Relaxed structures: Ge4Bi3SbTe10

In Ge4Bi3SbTe10, every Sb atom was replaced by Sc or In. Each began in the structure of Ge4Bi3SbTe10, and the atoms and the lattice relaxed within its symmetry.

Ge4Bi3SbTe10 (Pm), relaxed in r2SCAN (VASP):
{"group": "Pm", "cell": {"a": 9.768, "b": 6.049, "c": 10.144, "beta": 92.44}, "sites": [["Bi", "1a", 0.9015, 0, 0.6703], ["Bi", "1b", 0.3991, 0.5, 0.171], ["Bi", "1b", 0.6045, 0.5, 0.8046], ["Ge", "1a", 0.5191, 0, 0.4863], ["Ge", "1a", 0.718, 0, 0.0767], ["Ge", "1b", 0.0168, 0.5, 0.9861], ["Ge", "1b", 0.217, 0.5, 0.5735], ["Sb", "1a", 0.1077, 0, 0.3064], ["Te", "1a", 0.1993, 0, 0.602], ["Te", "1a", 0.3947, 0, 0.2272], ["Te", "1a", 0.593, 0, 0.8179], ["Te", "1a", 0.7811, 0, 0.4018], ["Te", "1a", 0.9898, 0, 0.015], ["Te", "1b", 0.0903, 0.5, 0.3159], ["Te", "1b", 0.2794, 0.5, 0.9025], ["Te", "1b", 0.4887, 0.5, 0.5096], ["Te", "1b", 0.6984, 0.5, 0.1081], ["Te", "1b", 0.9015, 0.5, 0.7251]]}

Ge4Bi3SbTe10 (Pm), relaxed in PBEsol (VASP):
{"group": "Pm", "cell": {"a": 9.631, "b": 5.967, "c": 9.794, "beta": 91.13}, "sites": [["Bi", "1a", 0.8988, 0, 0.676], ["Bi", "1b", 0.3955, 0.5, 0.1739], ["Bi", "1b", 0.6044, 0.5, 0.8081], ["Ge", "1a", 0.5158, 0, 0.4892], ["Ge", "1a", 0.7162, 0, 0.086], ["Ge", "1b", 0.012, 0.5, 0.991], ["Ge", "1b", 0.2172, 0.5, 0.5821], ["Sb", "1a", 0.1054, 0, 0.3092], ["Te", "1a", 0.206, 0, 0.6068], ["Te", "1a", 0.399, 0, 0.2186], ["Te", "1a", 0.5867, 0, 0.8135], ["Te", "1a", 0.7842, 0, 0.3938], ["Te", "1a", 0.9916, 0, 0.0105], ["Te", "1b", 0.0852, 0.5, 0.3125], ["Te", "1b", 0.2788, 0.5, 0.8927], ["Te", "1b", 0.4923, 0.5, 0.5043], ["Te", "1b", 0.7051, 0.5, 0.1144], ["Te", "1b", 0.9058, 0.5, 0.7173]]}

Ge4Bi3SbTe10 (Pm), relaxed in rev-vdW-DF2 (CP2K):
{"group": "Pm", "cell": {"a": 9.827, "b": 6.121, "c": 10.152, "beta": 92.39}, "sites": [["Bi", "1a", 0.8992, 0, 0.672], ["Bi", "1b", 0.3962, 0.5, 0.1719], ["Bi", "1b", 0.6072, 0.5, 0.807], ["Ge", "1a", 0.5197, 0, 0.4857], ["Ge", "1a", 0.7189, 0, 0.0776], ["Ge", "1b", 0.0165, 0.5, 0.9855], ["Ge", "1b", 0.2189, 0.5, 0.5747], ["Sb", "1a", 0.1099, 0, 0.307], ["Te", "1a", 0.2016, 0, 0.609], ["Te", "1a", 0.3958, 0, 0.2213], ["Te", "1a", 0.5836, 0, 0.8182], ["Te", "1a", 0.7823, 0, 0.3993], ["Te", "1a", 0.9929, 0, 0.0124], ["Te", "1b", 0.083, 0.5, 0.3162], ["Te", "1b", 0.2795, 0.5, 0.8993], ["Te", "1b", 0.4927, 0.5, 0.508], ["Te", "1b", 0.7009, 0.5, 0.1154], ["Te", "1b", 0.9013, 0.5, 0.7196]]}

Ge4ScBi3Te10 (Pm), relaxed in PBEsol (VASP):
{"group": "Pm", "cell": {"a": 9.544, "b": 5.95, "c": 9.767, "beta": 91.52}, "sites": [["Bi", "1a", 0.8988, 0, 0.6805], ["Bi", "1b", 0.3957, 0.5, 0.1731], ["Bi", "1b", 0.6033, 0.5, 0.8102], ["Ge", "1a", 0.5065, 0, 0.4812], ["Ge", "1a", 0.7182, 0, 0.0883], ["Ge", "1b", 0.0158, 0.5, 0.9962], ["Ge", "1b", 0.2199, 0.5, 0.5715], ["Sc", "1a", 0.082, 0, 0.3198], ["Te", "1a", 0.0001, 0, 0.0231], ["Te", "1a", 0.2048, 0, 0.5927], ["Te", "1a", 0.379, 0, 0.2204], ["Te", "1a", 0.5905, 0, 0.8157], ["Te", "1a", 0.7904, 0, 0.3916], ["Te", "1b", 0.0939, 0.5, 0.3079], ["Te", "1b", 0.2822, 0.5, 0.8912], ["Te", "1b", 0.5004, 0.5, 0.5018], ["Te", "1b", 0.7086, 0.5, 0.1143], ["Te", "1b", 0.91, 0.5, 0.7207]]}

Ge4ScBi3Te10 (Pm), relaxed in rev-vdW-DF2 (CP2K):
{"group": "Pm", "cell": {"a": 9.732, "b": 6.088, "c": 10.07, "beta": 92.28}, "sites": [["Bi", "1a", 0.898, 0, 0.6784], ["Bi", "1b", 0.3953, 0.5, 0.1725], ["Bi", "1b", 0.6079, 0.5, 0.8104], ["Ge", "1a", 0.5081, 0, 0.4742], ["Ge", "1a", 0.7181, 0, 0.0823], ["Ge", "1b", 0.0213, 0.5, 0.9912], ["Ge", "1b", 0.2244, 0.5, 0.564], ["Sc", "1a", 0.0806, 0, 0.3229], ["Te", "1a", 0.2014, 0, 0.5917], ["Te", "1a", 0.3704, 0, 0.2224], ["Te", "1a", 0.5897, 0, 0.8173], ["Te", "1a", 0.7945, 0, 0.3955], ["Te", "1a", 0.9999, 0, 0.0295], ["Te", "1b", 0.0911, 0.5, 0.3111], ["Te", "1b", 0.2838, 0.5, 0.8966], ["Te", "1b", 0.5043, 0.5, 0.5032], ["Te", "1b", 0.7038, 0.5, 0.1152], ["Te", "1b", 0.9075, 0.5, 0.7218]]}

Ge4InBi3Te10 (Pm), relaxed in PBEsol (VASP):
{"group": "Pm", "cell": {"a": 9.604, "b": 5.961, "c": 9.762, "beta": 91.94}, "sites": [["Bi", "1a", 0.8953, 0, 0.6773], ["Bi", "1b", 0.389, 0.5, 0.1739], ["Bi", "1b", 0.6018, 0.5, 0.8133], ["Ge", "1a", 0.517, 0, 0.4825], ["Ge", "1a", 0.7163, 0, 0.0901], ["Ge", "1b", 0.0136, 0.5, 0.0021], ["Ge", "1b", 0.2173, 0.5, 0.5734], ["In", "1a", 0.1114, 0, 0.3057], ["Te", "1a", 0.1991, 0, 0.5976], ["Te", "1a", 0.404, 0, 0.2126], ["Te", "1a", 0.5853, 0, 0.8158], ["Te", "1a", 0.7858, 0, 0.3929], ["Te", "1a", 0.9957, 0, 0.0195], ["Te", "1b", 0.09, 0.5, 0.3087], ["Te", "1b", 0.2745, 0.5, 0.8887], ["Te", "1b", 0.4952, 0.5, 0.5037], ["Te", "1b", 0.7038, 0.5, 0.1165], ["Te", "1b", 0.9049, 0.5, 0.7257]]}

Ge4InBi3Te10 (Pm), relaxed in rev-vdW-DF2 (CP2K):
{"group": "Pm", "cell": {"a": 9.814, "b": 6.116, "c": 10.087, "beta": 92.93}, "sites": [["Bi", "1a", 0.8945, 0, 0.6737], ["Bi", "1b", 0.392, 0.5, 0.1733], ["Bi", "1b", 0.6075, 0.5, 0.8129], ["Ge", "1a", 0.519, 0, 0.4778], ["Ge", "1a", 0.7178, 0, 0.0831], ["Ge", "1b", 0.0208, 0.5, 0.9965], ["Ge", "1b", 0.221, 0.5, 0.5665], ["In", "1a", 0.1099, 0, 0.305], ["Te", "1a", 0.1941, 0, 0.5964], ["Te", "1a", 0.396, 0, 0.2159], ["Te", "1a", 0.583, 0, 0.8201], ["Te", "1a", 0.7851, 0, 0.3969], ["Te", "1a", 0.9953, 0, 0.0221], ["Te", "1b", 0.0881, 0.5, 0.312], ["Te", "1b", 0.2766, 0.5, 0.8964], ["Te", "1b", 0.4973, 0.5, 0.507], ["Te", "1b", 0.7003, 0.5, 0.1178], ["Te", "1b", 0.9018, 0.5, 0.7264]]}
